Orthorhombic ZrVCu6 from first principles

ZrVCu6 was built from ZrMoNi6 (Pmm2; itself made from TaNi3 by substitution) by replacing Ni by Cu, then replacing Mo by V.

How was it computed?
We optimised the atoms and lattice with plane-wave PBE in VASP, keeping the symmetry. For comparison we relaxed it with the machine-learned potential MACE-MPA-0.

Computing times, on virtual CPUs of a shared server
Method | k-points | One run
PBE (VASP) | 8×6×8 | 2.6 min on 4 CPUs
MACE-MPA-0 | n/a | under 1 s on 1 CPU
One run is the wall time to compute the 8-atom cell from scratch, at fixed geometry with those k-points, plus any analysis of its bands, orbitals and charges, which differs between methods.

The density of states is a broadened average over interpolated bands, and can be 20% or more from the value at the Fermi level itself.

Where are the atoms?
The crystal is orthorhombic (Pmm2). Its primitive cell in POSCAR format:
ZrVCu6
1.0
4.2922 0 0
0 5.7144 0
0 0 4.4031
Cu Zr V
6 1 1
Direct
0.5 0 0.7167
0 0.5 0.3205
0 0.276 0.8191
0.5 0.2735 0.1694
0 0.724 0.8191
0.5 0.7265 0.1694
0 0 0.3201
0.5 0.5 0.6657

What does the calculation predict?
Property | Method and value
Formation energy (eV/atom) | PBE gives 0.008, MACE-MPA-0 gives 0.003
Volume per atom (Å³) | PBE gives 13.50, MACE-MPA-0 gives 13.62
Bulk modulus (GPa) | MACE-MPA-0 gives 132
Density of states at E_F (states/eV per atom) | PBE gives 0.58

It has no band gap in PBE, and the states at the Fermi level are mainly V d and Cu d.

What is known of its stability?
At 0 K, MACE-MPA-0 finds no imaginary vibration in a supercell of 64 atoms.